Relaxed structures: Ca3Ag3As2Sb

Films of Ca3Ag3As2Sb with (10-10) faces were cut to different thicknesses. Each has the bulk's composition, and bare surfaces. Indices refer to the conventional cell of the ordered crystal (P-62m). The in-plane lattice was held at the bulk's, and all atoms relaxed.

Ca3Ag3As2Sb (P-62m), relaxed in r2SCAN+rVV10:
{"group": "P-62m", "cell": {"a": 7.268, "c": 4.345}, "sites": [["Ag", "3g", 0, 0.7433, 0.5], ["As", "2d", "1/3", "2/3", 0.5], ["Ca", "3f", 0, 0.4297, 0], ["Sb", "1a", 0, 0, 0]]}

The (10-10) surface of Ca3Ag3As2Sb (P-62m), 6.2 Å film, relaxed in r2SCAN:
9
Lattice="7.3137 0 0 0 4.3609 0 0 0 18.3595" pbc="T T F"
Ca 5.516 0 6.573
As 7.241 2.18 7.023
Ag 2.439 2.18 7.723
Ca 0.531 0 9.18
Sb 3.718 0 9.18
Ag 5.586 2.18 9.18
Ag 2.439 2.18 10.637
As 7.241 2.18 11.337
Ca 5.516 0 11.786

The (10-10) surface of Ca3Ag3As2Sb (P-62m), 6.2 Å film, relaxed in PBEsol:
9
Lattice="7.2025 0 0 0 4.3282 0 0 0 18.3595" pbc="T T F"
Ca 5.406 0 6.593
As 7.137 2.164 7.044
Ag 2.425 2.164 7.739
Ca 0.517 0 9.18
Sb 3.663 0 9.18
Ag 5.496 2.164 9.18
Ag 2.425 2.164 10.62
As 7.137 2.164 11.315
Ca 5.406 0 11.767

The (10-10) surface of Ca3Ag3As2Sb (P-62m), 6.2 Å film, relaxed in r2SCAN+rVV10:
9
Lattice="7.2678 0 0 0 4.3451 0 0 0 18.3595" pbc="T T F"
Ca 5.469 0 6.568
As 7.198 2.173 7.029
Ag 2.436 2.173 7.728
Ca 0.523 0 9.18
Sb 3.698 0 9.18
Ag 5.546 2.173 9.18
Ag 2.436 2.173 10.632
As 7.198 2.173 11.33
Ca 5.469 0 11.792

The (10-10) surface of Ca3Ag3As2Sb (P-62m), 12.5 Å film, relaxed in r2SCAN:
18
Lattice="7.3137 0 0 0 4.3609 0 0 0 24.5971" pbc="T T F"
Ca 5.499 0 6.523
As 7.198 2.18 7.035
Ag 2.386 2.18 7.748
Sb 3.688 0 9.041
Ca 0.519 0 9.106
Ag 5.563 2.18 9.193
Ag 2.777 2.18 10.759
As 0.038 2.18 11.277
Ca 5.244 0 11.83
Ca 1.588 0 12.767
As 3.694 2.18 13.32
Ag 6.434 2.18 13.838
Ag 1.906 2.18 15.404
Ca 4.176 0 15.491
Sb 0.031 0 15.556
Ag 6.043 2.18 16.849
As 3.541 2.18 17.562
Ca 1.842 0 18.074

The (10-10) surface of Ca3Ag3As2Sb (P-62m), 12.5 Å film, relaxed in PBEsol:
18
Lattice="7.2025 0 0 0 4.3282 0 0 0 24.5971" pbc="T T F"
Ca 5.388 0 6.589
As 7.093 2.164 7.095
Ag 2.365 2.164 7.822
Ca 0.504 0 9.144
Sb 3.633 0 9.098
Ag 5.473 2.164 9.227
Ag 2.741 2.164 10.788
As 0.041 2.164 11.283
Ca 5.172 0 11.841
Ca 1.571 0 12.756
As 3.642 2.164 13.314
Ag 6.342 2.164 13.809
Ag 1.872 2.164 15.37
Sb 0.032 0 15.499
Ca 4.106 0 15.453
Ag 5.966 2.164 16.775
As 3.492 2.164 17.502
Ca 1.787 0 18.008

The (10-10) surface of Ca3Ag3As2Sb (P-62m), 12.5 Å film, relaxed in r2SCAN+rVV10:
18
Lattice="7.2678 0 0 0 4.3451 0 0 0 24.5971" pbc="T T F"
Ca 5.447 0 6.535
As 7.152 2.173 7.055
Ag 2.38 2.173 7.772
Ca 0.51 0 9.117
Sb 3.667 0 9.066
Ag 5.524 2.173 9.213
Ag 2.765 2.173 10.767
As 0.042 2.173 11.279
Ca 5.218 0 11.838
Ca 1.584 0 12.759
As 3.675 2.173 13.318
Ag 6.398 2.173 13.83
Ag 1.89 2.173 15.385
Sb 0.033 0 15.531
Ca 4.144 0 15.48
Ag 6.014 2.173 16.825
As 3.518 2.173 17.542
Ca 1.814 0 18.062

The (10-10) surface of Ca3Ag3As2Sb (P-62m), 18.7 Å film, relaxed in r2SCAN:
27
Lattice="7.3137 0 0 0 4.3609 0 0 0 30.8346" pbc="T T F"
Ca 5.487 0 6.481
As 7.189 2.18 6.982
Ag 2.378 2.18 7.702
Sb 3.681 0 9.003
Ca 0.511 0 9.054
Ag 5.556 2.18 9.146
Ag 2.772 2.18 10.713
As 0.031 2.18 11.221
Ca 5.246 0 11.787
Ca 1.578 0 12.701
As 3.673 2.18 13.303
Ag 6.387 2.18 13.784
Sb 0.012 0 15.417
Ca 4.191 0 15.417
Ag 1.897 2.18 15.417
Ag 6.387 2.18 17.05
As 3.673 2.18 17.532
Ca 1.578 0 18.134
Ca 5.246 0 19.048
As 0.031 2.18 19.613
Ag 2.772 2.18 20.121
Ag 5.556 2.18 21.689
Ca 0.511 0 21.78
Sb 3.681 0 21.832
Ag 2.378 2.18 23.132
As 7.189 2.18 23.853
Ca 5.487 0 24.353

The (10-10) surface of Ca3Ag3As2Sb (P-62m), 18.7 Å film, relaxed in PBEsol:
27
Lattice="7.2025 0 0 0 4.3282 0 0 0 30.8346" pbc="T T F"
Ca 5.378 0 6.592
As 7.084 2.164 7.088
Ag 2.357 2.164 7.823
Ca 0.496 0 9.141
Sb 3.626 0 9.105
Ag 5.466 2.164 9.226
Ag 2.732 2.164 10.786
As 0.032 2.164 11.277
Ca 5.172 0 11.844
Ca 1.558 0 12.737
As 3.619 2.164 13.337
Ag 6.295 2.164 13.811
Sb 0.013 0 15.417
Ca 4.124 0 15.417
Ag 1.863 2.164 15.417
Ag 6.295 2.164 17.024
As 3.619 2.164 17.497
Ca 1.558 0 18.098
Ca 5.172 0 18.991
As 0.032 2.164 19.558
Ag 2.732 2.164 20.048
Ag 5.466 2.164 21.609
Ca 0.496 0 21.694
Sb 3.626 0 21.73
Ag 2.357 2.164 23.012
As 7.084 2.164 23.747
Ca 5.378 0 24.242

The (10-10) surface of Ca3Ag3As2Sb (P-62m), 18.7 Å film, relaxed in r2SCAN+rVV10:
27
Lattice="7.2678 0 0 0 4.3451 0 0 0 30.8346" pbc="T T F"
Ca 5.435 0 6.512
As 7.142 2.173 7.022
Ag 2.371 2.173 7.745
Sb 3.658 0 9.047
Ca 0.502 0 9.085
Ag 5.516 2.173 9.184
Ag 2.758 2.173 10.741
As 0.033 2.173 11.244
Ca 5.219 0 11.813
Ca 1.572 0 12.712
As 3.653 2.173 13.317
Ag 6.352 2.173 13.799
Sb 0.015 0 15.417
Ca 4.163 0 15.417
Ag 1.882 2.173 15.417
Ag 6.352 2.173 17.036
As 3.653 2.173 17.517
Ca 1.572 0 18.122
Ca 5.219 0 19.021
As 0.033 2.173 19.591
Ag 2.758 2.173 20.094
Ca 0.502 0 21.749
Ag 5.516 2.173 21.651
Sb 3.658 0 21.788
Ag 2.371 2.173 23.089
As 7.142 2.173 23.813
Ca 5.435 0 24.322
